Relaxed structures: Hg2Zn4SSe5

In Hg2Zn4SSe5, a fraction x of the Zn atoms was replaced by Mg. Every composition used one cell of 12 atoms with 4 of these sites, and the atoms and the lattice relaxed.

Hg2Zn4SSe5 (Cm), relaxed in PBEsol (VASP):
{"group": "Cm", "cell": {"a": 13.492, "b": 4.061, "c": 11.582, "beta": 115.47}, "sites": [["Hg", "2a", 0.0037, 0, 0.0004], ["Hg", "2a", 0.3398, 0, 0.1713], ["S", "2a", 0.0135, 0.5, 0.1384], ["Se", "2a", 0.1601, 0, 0.4584], ["Se", "2a", 0.1728, 0, 0.9423], ["Se", "2a", 0.3271, 0.5, 0.7776], ["Se", "2a", 0.3307, 0.5, 0.3108], ["Se", "2a", 0.4967, 0, 0.6245], ["Zn", "2a", 0.1609, 0.5, 0.3381], ["Zn", "2a", 0.1657, 0.5, 0.822], ["Zn", "2a", 0.3293, 0, 0.6593], ["Zn", "2a", 0.4998, 0.5, 0.5068]]}

Hg2Zn4SSe5 (Cm), relaxed in r2SCAN (VASP):
{"group": "Cm", "cell": {"a": 13.564, "b": 4.081, "c": 11.663, "beta": 115.45}, "sites": [["Hg", "2a", 0.1606, 0.5, 0.8286], ["Hg", "2a", 0.4968, 0.5, 0.0004], ["S", "2a", 0.4859, 0, 0.8608], ["Se", "2a", 0.0031, 0.5, 0.3752], ["Se", "2a", 0.1691, 0, 0.6883], ["Se", "2a", 0.1733, 0, 0.2233], ["Se", "2a", 0.327, 0.5, 0.0582], ["Se", "2a", 0.3401, 0.5, 0.5415], ["Zn", "2a", 0.0001, 0, 0.4929], ["Zn", "2a", 0.1709, 0.5, 0.3413], ["Zn", "2a", 0.3342, 0, 0.1782], ["Zn", "2a", 0.3389, 0, 0.6615]]}

Hg2MgZn3SSe5 (Cm), relaxed in PBEsol (VASP):
{"group": "Cm", "cell": {"a": 13.603, "b": 4.097, "c": 11.677, "beta": 115.35}, "sites": [["Hg", "2a", 0.159, 0.5, 0.8315], ["Hg", "2a", 0.498, 0.5, 0.0056], ["Mg", "2a", 0.3393, 0, 0.663], ["S", "2a", 0.4904, 0, 0.8721], ["Se", "2a", 0.0046, 0.5, 0.3729], ["Se", "2a", 0.162, 0, 0.6903], ["Se", "2a", 0.1748, 0, 0.2222], ["Se", "2a", 0.3272, 0.5, 0.0578], ["Se", "2a", 0.3392, 0.5, 0.5318], ["Zn", "2a", 0.0002, 0, 0.4889], ["Zn", "2a", 0.1701, 0.5, 0.3366], ["Zn", "2a", 0.3351, 0, 0.1774]]}

Hg2MgZn3SSe5 (Cm), relaxed in r2SCAN (VASP):
{"group": "Cm", "cell": {"a": 13.669, "b": 4.114, "c": 11.746, "beta": 115.33}, "sites": [["Hg", "2a", 0.1598, 0.5, 0.8316], ["Hg", "2a", 0.4988, 0.5, 0.0057], ["Mg", "2a", 0.3388, 0, 0.662], ["S", "2a", 0.4892, 0, 0.8697], ["Se", "2a", 0.0042, 0.5, 0.373], ["Se", "2a", 0.1627, 0, 0.6893], ["Se", "2a", 0.1749, 0, 0.223], ["Se", "2a", 0.3274, 0.5, 0.0584], ["Se", "2a", 0.3392, 0.5, 0.5328], ["Zn", "2a", 0, 0, 0.4895], ["Zn", "2a", 0.1701, 0.5, 0.3375], ["Zn", "2a", 0.3349, 0, 0.1775]]}

Hg2Mg2Zn2SSe5 (Cm), relaxed in PBEsol (VASP):
{"group": "Cm", "cell": {"a": 13.716, "b": 4.142, "c": 11.752, "beta": 115.3}, "sites": [["Hg", "2a", 0.0006, 0, 0.004], ["Hg", "2a", 0.1558, 0.5, 0.8248], ["Mg", "2a", 0.3341, 0, 0.1751], ["Mg", "2a", 0.3403, 0, 0.6636], ["S", "2a", 0.492, 0, 0.8716], ["Se", "2a", 0.008, 0.5, 0.3812], ["Se", "2a", 0.1633, 0, 0.6901], ["Se", "2a", 0.1693, 0, 0.226], ["Se", "2a", 0.3259, 0.5, 0.0463], ["Se", "2a", 0.34, 0.5, 0.5336], ["Zn", "2a", 0.0013, 0, 0.4925], ["Zn", "2a", 0.1695, 0.5, 0.3412]]}

Hg2Mg2Zn2SSe5 (Cm), relaxed in r2SCAN (VASP):
{"group": "Cm", "cell": {"a": 13.77, "b": 4.158, "c": 11.81, "beta": 115.31}, "sites": [["Hg", "2a", 0.001, 0, 0.0046], ["Hg", "2a", 0.1565, 0.5, 0.8252], ["Mg", "2a", 0.3339, 0, 0.1751], ["Mg", "2a", 0.3398, 0, 0.6628], ["S", "2a", 0.4906, 0, 0.8696], ["Se", "2a", 0.0071, 0.5, 0.38], ["Se", "2a", 0.1638, 0, 0.6892], ["Se", "2a", 0.1704, 0, 0.2266], ["Se", "2a", 0.326, 0.5, 0.0483], ["Se", "2a", 0.3402, 0.5, 0.5348], ["Zn", "2a", 0.001, 0, 0.4922], ["Zn", "2a", 0.1698, 0.5, 0.3418]]}

Hg2Mg3ZnSSe5 (Cm), relaxed in PBEsol (VASP):
{"group": "Cm", "cell": {"a": 13.871, "b": 4.188, "c": 11.787, "beta": 115.27}, "sites": [["Hg", "2a", 0.0015, 0, 0.0018], ["Hg", "2a", 0.3423, 0, 0.1757], ["Mg", "2a", 0.1579, 0.5, 0.3316], ["Mg", "2a", 0.166, 0.5, 0.8283], ["Mg", "2a", 0.3321, 0, 0.6592], ["S", "2a", 0.0045, 0.5, 0.128], ["Se", "2a", 0.1567, 0, 0.4569], ["Se", "2a", 0.1719, 0, 0.9553], ["Se", "2a", 0.3311, 0.5, 0.7835], ["Se", "2a", 0.336, 0.5, 0.3095], ["Se", "2a", 0.4994, 0, 0.6165], ["Zn", "2a", 0.0006, 0, 0.5037]]}

Hg2Mg3ZnSSe5 (Cm), relaxed in r2SCAN (VASP):
{"group": "Cm", "cell": {"a": 13.911, "b": 4.201, "c": 11.85, "beta": 115.32}, "sites": [["Hg", "2a", 0.0015, 0, 0.0012], ["Hg", "2a", 0.3416, 0, 0.1751], ["Mg", "2a", 0.1585, 0.5, 0.3332], ["Mg", "2a", 0.1663, 0.5, 0.8274], ["Mg", "2a", 0.3318, 0, 0.6592], ["S", "2a", 0.0063, 0.5, 0.1301], ["Se", "2a", 0.157, 0, 0.4573], ["Se", "2a", 0.1719, 0, 0.9527], ["Se", "2a", 0.3303, 0.5, 0.782], ["Se", "2a", 0.3352, 0.5, 0.31], ["Se", "2a", 0.4992, 0, 0.6177], ["Zn", "2a", 0.0004, 0, 0.504]]}

Hg2Mg4SSe5 (Cm), relaxed in PBEsol (VASP):
{"group": "Cm", "cell": {"a": 14.008, "b": 4.236, "c": 11.835, "beta": 115.34}, "sites": [["Hg", "2a", 0.0003, 0, 0.0017], ["Hg", "2a", 0.3418, 0, 0.172], ["Mg", "2a", 0.0024, 0, 0.5043], ["Mg", "2a", 0.1595, 0.5, 0.3277], ["Mg", "2a", 0.1664, 0.5, 0.8332], ["Mg", "2a", 0.3319, 0, 0.6629], ["S", "2a", 0.0037, 0.5, 0.1266], ["Se", "2a", 0.1635, 0, 0.4541], ["Se", "2a", 0.1697, 0, 0.9558], ["Se", "2a", 0.3287, 0.5, 0.7851], ["Se", "2a", 0.3325, 0.5, 0.3007], ["Se", "2a", 0.4996, 0, 0.6259]]}

Hg2Mg4SSe5 (Cm), relaxed in r2SCAN (VASP):
{"group": "Cm", "cell": {"a": 14.043, "b": 4.244, "c": 11.891, "beta": 115.36}, "sites": [["Hg", "2a", 0.0004, 0, 0.0014], ["Hg", "2a", 0.341, 0, 0.1713], ["Mg", "2a", 0.0019, 0, 0.5044], ["Mg", "2a", 0.1603, 0.5, 0.33], ["Mg", "2a", 0.1664, 0.5, 0.8316], ["Mg", "2a", 0.3318, 0, 0.6626], ["S", "2a", 0.0056, 0.5, 0.1291], ["Se", "2a", 0.1631, 0, 0.4551], ["Se", "2a", 0.1698, 0, 0.953], ["Se", "2a", 0.3282, 0.5, 0.7836], ["Se", "2a", 0.3323, 0.5, 0.3021], ["Se", "2a", 0.4993, 0, 0.6256]]}
